Trigonal Au4In2Pd3Sb3 from first principles

Au4In2Pd3Sb3 was derived from Au4Cu2Pd3Sn3 (P3m1; itself made from AuSn by substitution) by replacing Sn by Sb, then replacing Cu by In.

How was it computed?
Structure relaxed by PBE in a DFT program. Relaxed separately: the machine-learned potential MACE-MPA-0.

Computing times, on virtual CPUs of a shared Intel Xeon (Granite Rapids) server
Method | k-points | One run
PBE | 9×9×2 | 1.8 min on 2 CPUs
r2SCAN | 9×9×2 | 2.4 min on 1 CPU
MACE-MPA-0 | n/a | under 1 s on 1 CPU
One run is the wall time to compute the 12-atom cell from scratch, at fixed geometry with those k-points, plus any analysis of its bands, orbitals and charges, which differs between methods.

An atom moved by 0.9 Å as the cell relaxed, so its bonds may not be those that it was built with. A machine-learned potential finds that this structure, once disturbed, distorts and gains at least 122 meV per atom. The density of states is a broadened average over interpolated bands, and can be 20% or more from the value at the Fermi level itself.

What does the calculation predict?
Method | Formation energy (eV/atom) | Volume per atom (Å³) | Density of states within 0.4 eV of E_F (states/eV per atom)
PBE | −0.017 | 23.71 | 0.45
MACE-MPA-0 | −0.030 | 23.70 | n/a

It has no band gap in PBE.

What is known of its stability?
At 0 K, MACE-MPA-0 finds almost no stiffness against one strain.

Where are the atoms?
data_Au4In2Pd3Sb3
_symmetry_space_group_name_H-M 'P3m1'
_symmetry_Int_Tables_number 156
_cell_length_a 4.252
_cell_length_b 4.252
_cell_length_c 18.166
_cell_angle_alpha 90
_cell_angle_beta 90
_cell_angle_gamma 120
loop_
_atom_site_label
_atom_site_fract_x
_atom_site_fract_y
_atom_site_fract_z
In1 0 0 0.5517
In2 0 0 0.3153
Pd1 0.6667 0.3333 0.2472
Pd2 0.3333 0.6667 0.095
Pd3 0.3333 0.6667 0.3815
Sb1 0.6667 0.3333 0.4499
Sb2 0.6667 0.3333 0.9457
Sb3 0.3333 0.6667 0.7732
Au1 0 0 0.167
Au2 0 0 0.0177
Au3 0 0 0.8572
Au4 0 0 0.6984